Relaxed structures from a DFT study of Ga on Si's site in Si2CN4 (Aea2)

They can include metastable forms and reference structures, such as a clean host or a free molecule. Learned potentials proposed many of the starting structures, and made any amorphous part.

A periodic cell (C12GaN48Si23, charge -3), relaxed in HSE06:
84
Lattice="10.9346 0 0 5.4673 -6.963 -7.2743 5.4673 6.963 -7.2743" pbc="T T T"
C 16.362 0.05 -14.362
C 10.883 -0.136 -14.247
N 13.837 -1.157 -11.924
C 13.654 0.025 -11.831
N 18.778 1.137 -11.744
N 13.458 1.202 -11.695
N 19.078 -1.147 -11.627
C 18.469 -0.037 -11.279
C 17.236 -0.107 -10.189
N 16.811 -1.29 -9.859
Si 7.674 -4.173 -9.752
Si 16.044 -2.721 -9.773
Si 16.955 2.64 -9.774
Si 13.217 -4.05 -9.68
Si 10.391 -2.77 -9.693
N 16.738 1.011 -9.713
Si 11.466 2.882 -9.693
Si 8.672 4.097 -9.686
Si 14.264 4.16 -9.679
N 10.7 -1.122 -9.382
C 10.922 0.056 -9.435
N 11.156 1.233 -9.418
N 17.072 -3.926 -9.099
N 11.675 -3.691 -8.951
N 14.439 -3.054 -8.967
N 8.906 -3.229 -8.944
N 7.488 3.131 -8.917
N 12.96 3.303 -8.936
N 15.71 3.605 -8.935
N 10.216 3.805 -8.942
Ga 5.914 -4.235 -7.27
Si 11.511 -4.088 -7.278
Si 8.726 -2.884 -7.265
Si 14.204 -2.727 -7.272
Si 7.648 2.76 -7.26
Si 13.162 2.934 -7.259
Si 15.902 4.077 -7.282
Si 10.366 4.179 -7.275
N 11.097 -5.733 -7.102
N 13.654 -1.109 -7.075
C 13.619 0.092 -7.09
N 13.556 1.292 -7.053
N 5.572 5.631 -7.138
N 8.292 -1.246 -7.032
C 8.188 -0.053 -7.039
N 8.104 1.146 -6.979
N 10.669 5.833 -7.049
N 5.297 -5.931 -6.775
N 7.614 -3.881 -6.481
N 13.019 -3.779 -6.526
N 10.281 -3.133 -6.537
N 15.678 -2.962 -6.477
N 6.131 3.061 -6.489
N 11.627 3.265 -6.54
N 8.856 3.777 -6.538
N 14.359 3.912 -6.503
Si 10.4 -2.781 -4.851
Si 11.484 2.86 -4.868
Si 8.73 4.159 -4.864
Si 13.114 -4.241 -4.819
Si 7.673 -4.128 -4.821
Si 4.884 -2.769 -4.814
Si 5.967 2.856 -4.795
Si 14.126 4.339 -4.791
C 10.886 0.044 -4.695
N 11.102 1.217 -4.736
N 10.653 -1.127 -4.619
C 5.404 0.049 -4.452
N 5.195 -1.13 -4.401
N 5.609 1.234 -4.429
N 13.032 3.102 -4.17
N 6.153 -3.716 -4.09
N 11.629 -3.661 -4.104
N 3.408 -3.237 -4.066
N 8.891 -3.149 -4.083
N 7.503 3.231 -4.084
N 10.218 3.759 -4.148
N 4.77 3.885 -4.099
N 2.79 -1.238 -2.174
C 2.725 -0.039 -2.218
C 8.328 0.064 -2.176
N 2.668 1.157 -2.215
N 8.098 1.246 -2.174
N 8.558 -1.118 -2.147

A periodic cell (C12GaN48Si23, net moment 1 μB), relaxed in HSE06:
84
Lattice="10.9346 0 0 5.4673 -6.963 -7.2743 5.4673 6.963 -7.2743" pbc="T T T"
C 10.886 -0.141 -14.29
C 16.378 0.035 -14.333
N 13.799 -1.161 -11.945
N 19.357 -1.168 -11.934
C 19.151 0.014 -11.918
N 18.955 1.193 -11.861
C 13.651 0.026 -11.841
N 13.48 1.205 -11.693
Si 7.692 -4.177 -9.742
Si 13.158 -4.118 -9.692
Si 15.9 -2.864 -9.723
Si 10.402 -2.798 -9.696
Si 11.46 2.844 -9.711
Si 16.949 2.754 -9.729
Si 8.701 4.131 -9.675
Si 14.216 4.17 -9.694
N 10.719 -1.154 -9.465
C 16.437 -0.056 -9.477
C 10.921 0.028 -9.469
N 16.55 1.139 -9.479
N 16.324 -1.246 -9.423
N 11.117 1.211 -9.427
N 17.081 -3.911 -9.096
N 11.643 -3.743 -8.951
N 8.897 -3.204 -8.953
N 12.971 3.236 -8.957
N 15.718 3.7 -8.957
N 10.234 3.794 -8.951
N 14.385 -3.176 -8.943
N 7.509 3.114 -8.943
Ga 5.959 -4.119 -7.26
Si 11.478 -4.114 -7.275
Si 8.745 -2.865 -7.264
Si 14.176 -2.75 -7.276
Si 7.707 2.764 -7.273
Si 13.134 2.851 -7.29
Si 15.895 3.996 -7.297
Si 10.397 4.175 -7.286
N 13.609 -1.153 -7.158
N 5.55 5.633 -7.219
C 13.584 0.043 -7.111
N 11.075 -5.741 -7.031
N 8.291 -1.239 -7.027
C 8.194 -0.047 -7.035
N 8.095 1.151 -6.991
N 13.547 1.241 -7.021
N 10.743 5.81 -7.037
N 5.293 -5.928 -6.834
N 7.635 -3.881 -6.482
N 12.993 -3.776 -6.532
N 10.289 -3.119 -6.529
N 15.649 -2.974 -6.469
N 6.183 3.117 -6.503
N 11.633 3.229 -6.541
N 8.888 3.78 -6.539
N 14.382 3.804 -6.544
Si 13.142 -4.134 -4.86
Si 11.476 2.847 -4.871
Si 8.738 4.173 -4.869
Si 14.224 4.157 -4.864
Si 7.688 -4.128 -4.816
Si 4.9 -2.757 -4.806
Si 10.422 -2.785 -4.847
Si 6.024 2.813 -4.809
N 11.087 1.215 -4.651
C 10.954 0.025 -4.625
N 10.817 -1.166 -4.549
C 5.451 0.022 -4.482
N 5.675 1.197 -4.536
N 5.226 -1.148 -4.364
N 11.624 -3.788 -4.11
N 6.149 -3.745 -4.109
N 3.398 -3.183 -4.066
N 8.906 -3.134 -4.088
N 7.535 3.208 -4.093
N 13.009 3.188 -4.144
N 4.8 3.802 -4.107
N 10.253 3.822 -4.139
N 2.682 1.161 -2.274
C 2.74 -0.033 -2.21
C 8.263 0.024 -2.163
N 8.033 1.199 -2.182
N 2.792 -1.229 -2.093
N 8.509 -1.151 -2.08

A periodic cell (C12GaN48Si23, charge +1), relaxed in HSE06:
84
Lattice="10.9346 0 0 5.4673 -6.963 -7.2743 5.4673 6.963 -7.2743" pbc="T T T"
C 16.421 0.013 -14.302
N 19.175 1.238 -11.984
C 19.149 0.043 -11.89
N 13.985 -1.17 -11.844
N 19.135 -1.152 -11.754
C 13.669 -0.011 -11.798
N 13.349 1.144 -11.706
N 10.22 -3.055 -11.321
N 17.086 3.024 -11.335
Si 7.794 -4.35 -9.728
Si 13.078 -4.152 -9.675
Si 15.849 -3.025 -9.688
Si 16.926 2.61 -9.665
Si 11.468 2.841 -9.661
Si 14.232 4.141 -9.687
Si 10.341 -2.762 -9.629
Si 8.682 4.04 -9.592
N 16.599 0.915 -9.457
C 16.556 -0.287 -9.41
C 10.885 0.033 -9.383
N 11.179 1.193 -9.42
N 16.525 -1.506 -9.316
N 10.585 -1.129 -9.297
N 17.016 -4.359 -9.047
N 11.591 -3.727 -8.915
N 14.361 -3.263 -8.892
N 8.826 -3.245 -8.897
N 7.498 2.993 -8.896
N 12.974 3.26 -8.92
N 10.226 3.746 -8.891
N 15.731 3.664 -8.935
N 16.426 -5.458 -8.202
N 16.338 6.086 -7.632
Si 14.117 -2.689 -7.26
N 13.663 -1.055 -7.255
Si 13.201 2.936 -7.25
Si 15.909 4.271 -7.346
Si 11.463 -4.121 -7.241
Si 8.728 -2.848 -7.21
Si 7.654 2.786 -7.193
Si 10.414 4.151 -7.234
Ga 5.937 -3.955 -7.053
C 13.671 0.14 -7.124
N 11.171 -5.769 -6.995
N 8.292 -1.218 -6.973
N 13.68 1.334 -6.966
N 10.741 5.795 -7.017
C 8.087 -0.035 -6.923
N 7.858 1.145 -6.823
N 12.949 -3.682 -6.477
N 10.253 -3.17 -6.481
N 11.675 3.222 -6.487
N 6.18 3.41 -6.479
N 8.91 3.739 -6.484
N 14.397 4.006 -6.521
N 7.626 -3.882 -6.426
N 15.577 -2.894 -6.387
Si 7.659 -4.164 -4.756
Si 13.162 -4.127 -4.83
Si 10.44 -2.888 -4.793
Si 11.501 2.747 -4.849
Si 5.952 2.947 -4.824
Si 8.744 4.134 -4.819
Si 14.172 4.236 -4.803
Si 4.878 -2.663 -4.705
N 11.203 1.096 -4.653
N 5.523 1.317 -4.674
C 11.033 -0.092 -4.602
N 10.876 -1.277 -4.49
C 5.374 0.137 -4.524
N 5.213 -1.042 -4.331
N 6.131 -3.7 -4.06
N 8.917 -3.225 -4.058
N 13.006 3.149 -4.073
N 7.472 3.243 -4.061
N 10.234 3.649 -4.079
N 3.37 -3.132 -4.003
N 2.855 1.038 -2.312
N 8.519 -1.163 -2.191
C 8.185 -0.01 -2.231
N 7.87 1.148 -2.227
C 2.822 -0.154 -2.142
N 2.772 -1.328 -1.92
C 10.995 0.233 -0.759

A periodic cell (C12GaN48Si23, net moment 1 μB), relaxed in HSE06:
84
Lattice="10.9346 0 0 5.4673 -6.963 -7.2743 5.4673 6.963 -7.2743" pbc="T T T"
C 10.833 -0.121 -14.342
C 16.379 0.03 -14.335
N 13.812 -1.17 -11.89
N 19.319 -1.174 -11.899
C 19.141 0.012 -11.906
N 18.95 1.192 -11.853
C 13.669 0.02 -11.818
N 13.529 1.205 -11.684
Si 7.726 -4.174 -9.766
Si 13.128 -4.149 -9.697
Si 10.401 -2.785 -9.704
Si 15.824 -2.793 -9.742
Si 11.482 2.842 -9.704
Si 16.964 2.801 -9.709
Si 8.734 4.125 -9.675
Si 14.241 4.163 -9.679
C 10.911 0.032 -9.459
N 16.704 1.135 -9.469
N 16.225 -1.21 -9.377
N 10.655 -1.14 -9.446
C 16.47 -0.031 -9.449
N 11.159 1.204 -9.42
N 17.124 -3.734 -9.052
N 12.985 3.235 -8.952
N 11.632 -3.725 -8.944
N 8.897 -3.232 -8.944
N 14.378 -3.226 -8.939
N 7.521 3.161 -8.93
N 15.728 3.696 -8.94
N 10.252 3.787 -8.943
Si 11.474 -4.115 -7.27
Si 14.176 -2.767 -7.265
Si 7.701 2.76 -7.263
Si 13.155 2.85 -7.286
Si 15.933 4.078 -7.274
Si 10.407 4.167 -7.277
Ga 5.924 -4.219 -7.191
Si 8.734 -2.878 -7.245
N 13.614 -1.168 -7.19
N 16.128 -5.904 -7.065
C 8.219 -0.054 -7.069
C 13.579 0.028 -7.128
N 11.07 -5.744 -7.048
N 8.285 -1.251 -7.049
N 8.152 1.145 -7.049
N 13.529 1.224 -7.028
N 5.535 5.642 -7.02
N 10.746 5.805 -7.028
N 7.627 -3.899 -6.479
N 12.987 -3.78 -6.522
N 10.282 -3.128 -6.522
N 15.656 -2.968 -6.472
N 6.17 3.051 -6.52
N 11.643 3.22 -6.534
N 8.893 3.776 -6.532
N 14.393 3.793 -6.544
Si 13.148 -4.137 -4.851
Si 11.481 2.846 -4.871
Si 8.719 4.168 -4.871
Si 14.236 4.168 -4.882
Si 7.7 -4.138 -4.81
Si 4.918 -2.763 -4.81
Si 10.423 -2.786 -4.842
Si 6.012 2.801 -4.829
N 10.816 -1.156 -4.582
C 10.949 0.034 -4.612
N 11.083 1.228 -4.587
C 5.451 0.018 -4.458
N 5.629 1.203 -4.467
N 5.266 -1.161 -4.375
N 6.157 -3.762 -4.105
N 11.631 -3.776 -4.099
N 3.411 -3.179 -4.067
N 8.911 -3.133 -4.083
N 7.528 3.188 -4.097
N 13.019 3.182 -4.148
N 4.8 3.805 -4.105
N 10.25 3.823 -4.133
C 2.667 -0.033 -2.182
C 8.242 0.009 -2.158
N 2.434 1.149 -2.2
N 7.954 1.172 -2.179
N 2.893 -1.202 -2.114
N 8.529 -1.154 -2.093

A periodic cell (C12GaN48Si23, charge +1), relaxed in DD-RSH-CAM:
84
Lattice="10.9346 0 0 5.4673 -6.963 -7.2743 5.4673 6.963 -7.2743" pbc="T T T"
C 16.414 0.007 -14.316
C 19.144 0.03 -11.89
N 19.081 1.216 -11.946
N 13.95 -1.16 -11.834
N 19.218 -1.158 -11.795
C 13.663 0 -11.837
N 13.368 1.156 -11.802
N 17.089 3.076 -11.314
Si 7.783 -4.334 -9.718
Si 13.086 -4.157 -9.663
Si 15.831 -3.007 -9.677
Si 16.924 2.634 -9.659
Si 11.464 2.824 -9.656
Si 14.216 4.137 -9.671
Si 10.354 -2.79 -9.63
Si 8.691 4.04 -9.591
N 16.623 0.932 -9.467
N 10.634 -1.15 -9.372
C 16.54 -0.26 -9.418
C 10.909 0.011 -9.428
N 11.181 1.17 -9.446
N 16.473 -1.47 -9.325
N 17.011 -4.341 -9.044
N 11.602 -3.738 -8.897
N 8.839 -3.25 -8.884
N 14.357 -3.264 -8.87
N 7.479 3.046 -8.879
N 12.964 3.248 -8.904
N 10.218 3.713 -8.872
N 15.714 3.661 -8.919
N 16.469 -5.448 -8.171
N 16.323 6.094 -7.666
Si 15.899 4.236 -7.332
Si 11.461 -4.134 -7.226
Si 8.753 -2.818 -7.205
Si 14.122 -2.711 -7.231
N 13.694 -1.075 -7.209
Si 7.655 2.803 -7.189
Si 13.178 2.912 -7.239
Si 10.409 4.151 -7.224
Ga 5.951 -3.96 -7.05
C 13.648 0.112 -7.108
N 11.16 -5.782 -7.005
N 8.375 -1.171 -7.022
C 8.136 -0.005 -6.968
N 13.604 1.3 -6.979
N 10.736 5.797 -7.043
N 7.885 1.162 -6.871
N 12.942 -3.696 -6.461
N 10.261 -3.178 -6.466
N 11.669 3.238 -6.465
N 6.179 3.401 -6.464
N 8.904 3.751 -6.473
N 14.399 3.952 -6.511
N 7.618 -3.782 -6.405
N 15.571 -2.944 -6.366
Si 7.673 -4.138 -4.76
Si 13.148 -4.131 -4.813
Si 10.434 -2.867 -4.785
Si 11.485 2.765 -4.828
Si 5.965 2.919 -4.811
Si 8.732 4.149 -4.811
Si 14.18 4.209 -4.8
Si 4.874 -2.686 -4.702
N 5.585 1.281 -4.673
C 11.003 -0.064 -4.609
N 11.192 1.115 -4.635
N 10.824 -1.24 -4.527
C 5.394 0.112 -4.548
N 5.199 -1.056 -4.383
N 12.988 3.171 -4.056
N 10.216 3.665 -4.063
N 6.144 -3.7 -4.048
N 3.385 -3.174 -3.988
N 8.928 -3.231 -4.032
N 7.474 3.247 -4.046
N 4.742 3.842 -4.036
N 2.813 1.053 -2.291
N 8.474 -1.171 -2.186
C 2.836 -0.135 -2.162
C 8.182 -0.014 -2.228
N 7.91 1.147 -2.231
N 2.845 -1.306 -1.981
C 10.996 0.236 -0.766

A periodic cell (C12GaN48Si23, net moment 1 μB), relaxed in DD-RSH-CAM:
84
Lattice="10.9346 0 0 5.4673 -6.963 -7.2743 5.4673 6.963 -7.2743" pbc="T T T"
C 10.842 -0.139 -14.359
C 16.385 0.023 -14.348
N 13.869 -1.159 -11.864
N 19.33 -1.169 -11.923
C 13.667 0.019 -11.85
C 19.139 0.008 -11.931
N 18.938 1.18 -11.89
N 13.47 1.192 -11.781
Si 7.761 -4.176 -9.764
Si 13.141 -4.146 -9.686
Si 10.416 -2.789 -9.695
Si 15.817 -2.767 -9.738
Si 11.469 2.843 -9.693
Si 16.95 2.809 -9.694
Si 8.722 4.127 -9.659
Si 14.228 4.157 -9.664
N 10.702 -1.145 -9.476
C 10.923 0.028 -9.49
C 16.468 -0.024 -9.473
N 16.655 1.143 -9.505
N 11.139 1.199 -9.463
N 16.286 -1.209 -9.395
N 17.135 -3.727 -9.044
N 11.646 -3.728 -8.93
N 8.91 -3.225 -8.934
N 14.389 -3.217 -8.924
N 7.501 3.179 -8.909
N 12.965 3.239 -8.93
N 15.711 3.696 -8.92
N 10.234 3.773 -8.92
Si 11.481 -4.127 -7.262
Si 13.133 2.842 -7.27
Si 15.912 4.062 -7.255
Si 10.392 4.169 -7.26
Ga 5.935 -4.215 -7.162
Si 8.755 -2.856 -7.24
Si 14.179 -2.773 -7.25
N 13.68 -1.161 -7.17
Si 7.686 2.773 -7.248
N 16.226 -5.926 -7.143
N 11.108 -5.764 -7.064
N 8.384 -1.212 -7.072
C 8.245 -0.03 -7.08
C 13.572 0.022 -7.125
N 8.109 1.155 -7.052
N 13.449 1.205 -7.048
N 5.457 5.627 -6.986
N 10.721 5.81 -7.044
N 7.616 -3.816 -6.455
N 12.979 -3.762 -6.504
N 10.28 -3.165 -6.502
N 6.17 3.074 -6.495
N 11.632 3.236 -6.51
N 8.885 3.774 -6.509
N 14.385 3.752 -6.521
N 15.635 -3.018 -6.44
Si 11.477 2.838 -4.854
Si 8.716 4.169 -4.851
Si 14.227 4.164 -4.872
Si 7.698 -4.121 -4.804
Si 13.149 -4.139 -4.838
Si 4.908 -2.764 -4.792
Si 10.423 -2.795 -4.83
Si 6.008 2.801 -4.813
N 10.774 -1.15 -4.613
C 10.947 0.027 -4.628
N 11.12 1.209 -4.595
C 5.449 0.019 -4.488
N 5.658 1.192 -4.49
N 5.234 -1.148 -4.422
N 11.644 -3.755 -4.077
N 6.166 -3.733 -4.084
N 8.928 -3.17 -4.053
N 7.513 3.213 -4.076
N 13.009 3.194 -4.128
N 4.781 3.78 -4.086
N 10.237 3.791 -4.108
N 3.417 -3.206 -4.039
N 2.899 -1.187 -2.156
C 2.68 -0.025 -2.203
C 8.239 0.01 -2.184
N 2.447 1.152 -2.208
N 7.985 1.174 -2.199
N 8.493 -1.155 -2.132

A periodic cell (C12GaN48Si23, charge -1), relaxed in DD-RSH-CAM:
84
Lattice="10.9346 0 0 5.4673 -6.963 -7.2743 5.4673 6.963 -7.2743" pbc="T T T"
C 16.387 0.02 -14.355
C 10.873 -0.135 -14.237
N 19.371 -1.169 -11.93
N 13.859 -1.15 -11.907
C 13.659 0.027 -11.87
C 19.148 0.002 -11.933
N 18.916 1.169 -11.891
N 13.464 1.199 -11.782
Si 7.681 -4.146 -9.729
Si 13.155 -4.131 -9.687
Si 10.41 -2.809 -9.695
Si 15.887 -2.843 -9.711
Si 11.463 2.843 -9.7
Si 16.936 2.793 -9.696
Si 8.709 4.135 -9.668
Si 14.225 4.153 -9.672
N 10.73 -1.156 -9.504
N 16.207 -1.192 -9.476
C 10.936 0.018 -9.51
C 16.409 -0.021 -9.506
N 11.139 1.193 -9.474
N 16.608 1.154 -9.496
N 17.104 -3.812 -9.079
N 11.651 -3.738 -8.933
N 8.917 -3.215 -8.94
N 14.384 -3.207 -8.927
N 7.495 3.171 -8.92
N 12.96 3.238 -8.934
N 15.706 3.707 -8.923
N 10.224 3.764 -8.926
Ga 5.946 -4.2 -7.255
Si 11.479 -4.125 -7.264
Si 8.754 -2.851 -7.258
Si 14.183 -2.776 -7.262
Si 7.682 2.782 -7.258
Si 13.128 2.843 -7.272
Si 15.91 4.069 -7.258
Si 10.389 4.162 -7.268
N 13.668 -1.162 -7.153
N 11.115 -5.768 -7.063
N 8.41 -1.196 -7.071
C 8.256 -0.018 -7.08
C 13.567 0.021 -7.123
N 13.451 1.207 -7.056
N 10.726 5.807 -7.061
N 8.113 1.167 -7.048
N 5.459 5.623 -6.997
N 5.369 -5.925 -6.87
N 7.614 -3.793 -6.464
N 12.977 -3.765 -6.506
N 10.28 -3.163 -6.506
N 15.635 -3.021 -6.454
N 6.166 3.07 -6.503
N 11.63 3.236 -6.516
N 14.382 3.749 -6.526
N 8.883 3.78 -6.516
Si 14.23 4.148 -4.869
Si 8.728 4.174 -4.851
Si 7.685 -4.116 -4.824
Si 13.14 -4.144 -4.839
Si 4.901 -2.775 -4.811
Si 10.418 -2.798 -4.833
Si 6.018 2.8 -4.822
Si 11.477 2.847 -4.848
N 10.766 -1.155 -4.606
C 10.95 0.023 -4.644
N 11.134 1.2 -4.644
C 5.455 0.012 -4.502
N 5.706 1.177 -4.514
N 5.204 -1.148 -4.431
N 11.637 -3.757 -4.08
N 6.162 -3.723 -4.084
N 8.92 -3.174 -4.061
N 7.515 3.222 -4.079
N 13.003 3.209 -4.129
N 4.788 3.764 -4.089
N 10.234 3.792 -4.118
N 3.415 -3.216 -4.047
N 2.601 1.17 -2.259
N 2.879 -1.196 -2.152
C 2.738 -0.012 -2.225
C 8.238 0.011 -2.199
N 8.004 1.179 -2.215
N 8.468 -1.158 -2.146

A periodic cell (C12GaN48Si23, charge -2, net moment 1 μB), relaxed in DD-RSH-CAM:
84
Lattice="10.9346 0 0 5.4673 -6.963 -7.2743 5.4673 6.963 -7.2743" pbc="T T T"
C 16.374 0.037 -14.373
C 10.888 -0.128 -14.257
N 13.869 -1.143 -11.914
C 13.662 0.032 -11.862
N 18.796 1.087 -11.804
N 13.447 1.202 -11.772
N 18.973 -1.173 -11.645
C 18.396 -0.001 -11.293
C 17.186 -0.088 -10.199
N 16.757 -1.266 -9.928
Si 16.02 -2.723 -9.776
Si 7.673 -4.16 -9.71
Si 13.217 -4.062 -9.677
Si 10.411 -2.775 -9.676
N 16.782 1.037 -9.71
Si 16.954 2.674 -9.744
Si 11.464 2.877 -9.687
Si 8.685 4.108 -9.67
Si 14.251 4.164 -9.671
N 10.707 -1.12 -9.454
C 10.936 0.051 -9.476
N 11.167 1.22 -9.45
N 17.091 -3.852 -9.07
N 14.44 -3.074 -8.952
N 11.684 -3.697 -8.934
N 8.923 -3.223 -8.932
N 7.479 3.174 -8.901
N 12.952 3.302 -8.92
N 15.698 3.612 -8.917
N 10.213 3.78 -8.92
Ga 5.929 -4.193 -7.254
Si 11.507 -4.108 -7.267
Si 8.75 -2.853 -7.253
Si 14.2 -2.737 -7.259
Si 7.652 2.779 -7.251
Si 13.133 2.902 -7.257
Si 15.899 4.07 -7.269
Si 10.365 4.176 -7.261
N 11.118 -5.755 -7.104
N 8.399 -1.198 -7.069
N 13.678 -1.112 -7.087
C 8.23 -0.022 -7.064
C 13.603 0.075 -7.095
N 13.506 1.267 -7.055
N 5.481 5.633 -7.086
N 10.685 5.828 -7.064
N 8.083 1.163 -7.006
N 5.386 -5.923 -6.833
N 7.609 -3.797 -6.46
N 13.01 -3.783 -6.505
N 10.285 -3.16 -6.516
N 6.139 3.084 -6.477
N 11.62 3.257 -6.516
N 8.859 3.78 -6.518
N 14.351 3.866 -6.488
N 15.65 -2.989 -6.446
Si 11.457 2.839 -4.856
Si 8.72 4.17 -4.851
Si 13.118 -4.231 -4.811
Si 7.68 -4.112 -4.817
Si 4.885 -2.772 -4.797
Si 10.411 -2.792 -4.839
Si 5.974 2.84 -4.794
Si 14.145 4.225 -4.809
C 10.926 0.023 -4.682
N 11.167 1.187 -4.702
N 10.683 -1.138 -4.63
C 5.394 0.047 -4.473
N 5.617 1.222 -4.455
N 5.167 -1.121 -4.43
N 6.167 -3.697 -4.072
N 11.638 -3.685 -4.09
N 8.911 -3.165 -4.062
N 12.988 3.172 -4.12
N 7.486 3.251 -4.07
N 10.195 3.724 -4.131
N 4.755 3.864 -4.087
N 3.418 -3.274 -4.04
N 2.857 -1.211 -2.203
N 8.54 -1.118 -2.161
C 2.735 -0.025 -2.239
C 8.314 0.058 -2.196
N 2.623 1.161 -2.241
N 8.086 1.233 -2.202

A periodic cell (C12GaN48Si23, charge -3), relaxed in DD-RSH-CAM:
84
Lattice="10.9346 0 0 5.4673 -6.963 -7.2743 5.4673 6.963 -7.2743" pbc="T T T"
C 16.371 0.037 -14.371
C 10.897 -0.131 -14.269
N 13.862 -1.15 -11.919
C 13.658 0.025 -11.867
N 18.781 1.13 -11.759
N 13.443 1.195 -11.78
N 19.064 -1.148 -11.648
C 18.463 -0.04 -11.302
C 17.224 -0.091 -10.208
N 16.739 -1.248 -9.902
Si 16.035 -2.708 -9.775
Si 7.672 -4.159 -9.735
Si 13.216 -4.061 -9.674
Si 10.403 -2.782 -9.686
N 16.784 1.032 -9.711
Si 16.954 2.661 -9.749
Si 11.464 2.867 -9.681
Si 8.684 4.11 -9.671
Si 14.251 4.152 -9.668
C 10.934 0.041 -9.467
N 10.724 -1.132 -9.425
N 11.161 1.213 -9.449
N 17.092 -3.859 -9.071
N 11.682 -3.701 -8.933
N 8.92 -3.232 -8.933
N 14.441 -3.082 -8.948
N 7.476 3.184 -8.897
N 12.952 3.293 -8.919
N 15.692 3.608 -8.911
N 10.213 3.776 -8.922
Ga 5.928 -4.198 -7.262
Si 11.507 -4.105 -7.264
Si 8.749 -2.858 -7.262
Si 14.199 -2.742 -7.258
Si 7.648 2.781 -7.252
Si 15.878 4.071 -7.258
Si 10.369 4.172 -7.262
Si 13.141 2.91 -7.247
N 11.112 -5.754 -7.109
N 8.392 -1.202 -7.073
N 13.692 -1.113 -7.087
C 8.223 -0.025 -7.071
C 13.603 0.074 -7.097
N 13.489 1.263 -7.061
N 5.492 5.632 -7.114
N 10.676 5.828 -7.067
N 8.077 1.16 -7.01
N 5.406 -5.926 -6.845
N 7.602 -3.793 -6.461
N 13.004 -3.771 -6.507
N 10.278 -3.163 -6.513
N 6.138 3.088 -6.474
N 11.62 3.258 -6.516
N 8.861 3.777 -6.519
N 14.344 3.866 -6.478
N 15.654 -2.997 -6.448
Si 11.473 2.843 -4.851
Si 8.725 4.162 -4.85
Si 13.116 -4.245 -4.805
Si 7.672 -4.117 -4.819
Si 4.884 -2.775 -4.797
Si 10.408 -2.791 -4.836
Si 5.961 2.853 -4.787
Si 14.106 4.332 -4.778
C 10.885 0.033 -4.696
N 11.12 1.195 -4.718
N 10.638 -1.128 -4.645
C 5.409 0.046 -4.483
N 5.63 1.219 -4.463
N 5.189 -1.124 -4.44
N 6.163 -3.703 -4.068
N 11.64 -3.653 -4.081
N 8.904 -3.175 -4.063
N 13.011 3.109 -4.146
N 7.49 3.244 -4.071
N 10.202 3.733 -4.131
N 4.749 3.859 -4.085
N 3.413 -3.244 -4.045
N 2.87 -1.208 -2.181
N 8.532 -1.123 -2.17
C 2.739 -0.023 -2.218
C 8.31 0.053 -2.2
N 2.619 1.161 -2.213
N 8.085 1.229 -2.205

A periodic cell (C12GaN48Si23, net moment 1 μB), relaxed in DD-RSH-CAM:
84
Lattice="10.9346 0 0 5.4673 -6.963 -7.2743 5.4673 6.963 -7.2743" pbc="T T T"
C 10.908 -0.16 -14.309
C 16.385 0.024 -14.35
N 19.396 -1.159 -11.966
N 13.827 -1.159 -11.926
C 13.645 0.02 -11.876
C 19.16 0.011 -11.945
N 18.938 1.178 -11.897
N 13.442 1.192 -11.793
Si 7.689 -4.15 -9.73
Si 13.156 -4.131 -9.678
Si 10.411 -2.802 -9.687
Si 15.883 -2.848 -9.718
Si 11.454 2.842 -9.699
Si 16.949 2.769 -9.711
Si 8.706 4.139 -9.661
Si 14.213 4.155 -9.675
N 10.728 -1.153 -9.493
N 16.229 -1.209 -9.46
C 10.933 0.022 -9.497
C 16.418 -0.036 -9.499
N 16.607 1.141 -9.496
N 11.137 1.196 -9.464
N 17.098 -3.833 -9.082
N 11.65 -3.742 -8.932
N 8.915 -3.211 -8.937
N 14.387 -3.205 -8.922
N 7.492 3.166 -8.919
N 12.954 3.244 -8.935
N 15.7 3.675 -8.931
N 10.223 3.769 -8.925
Ga 5.98 -4.069 -7.259
Si 11.478 -4.125 -7.261
Si 8.766 -2.842 -7.256
Si 14.17 -2.766 -7.262
Si 7.697 2.779 -7.261
Si 13.112 2.841 -7.275
Si 15.881 3.944 -7.279
Si 10.388 4.171 -7.267
N 13.674 -1.151 -7.153
N 5.493 5.614 -7.206
N 11.119 -5.765 -7.054
N 8.398 -1.196 -7.062
C 8.233 -0.02 -7.066
C 13.577 0.032 -7.121
N 13.47 1.219 -7.053
N 10.718 5.812 -7.056
N 8.072 1.163 -7.028
N 5.398 -5.943 -6.881
N 7.627 -3.794 -6.456
N 12.977 -3.761 -6.507
N 10.285 -3.156 -6.504
N 6.182 3.117 -6.48
N 11.627 3.24 -6.516
N 8.883 3.778 -6.517
N 14.379 3.755 -6.524
N 15.62 -3.023 -6.439
Si 11.472 2.847 -4.851
Si 8.728 4.167 -4.851
Si 14.224 4.152 -4.856
Si 7.687 -4.113 -4.812
Si 13.141 -4.136 -4.842
Si 4.895 -2.765 -4.793
Si 10.422 -2.791 -4.832
Si 6.018 2.805 -4.795
N 10.77 -1.153 -4.59
C 10.953 0.025 -4.64
N 11.136 1.203 -4.646
C 5.449 0.02 -4.505
N 5.688 1.187 -4.533
N 5.211 -1.141 -4.422
N 11.636 -3.762 -4.083
N 6.158 -3.727 -4.087
N 8.921 -3.171 -4.058
N 7.519 3.216 -4.071
N 12.999 3.213 -4.126
N 4.79 3.782 -4.089
N 10.232 3.795 -4.12
N 3.408 -3.206 -4.041
N 2.606 1.17 -2.257
C 2.736 -0.013 -2.219
C 8.256 0.011 -2.182
N 8.015 1.176 -2.2
N 2.856 -1.199 -2.13
N 8.515 -1.154 -2.109
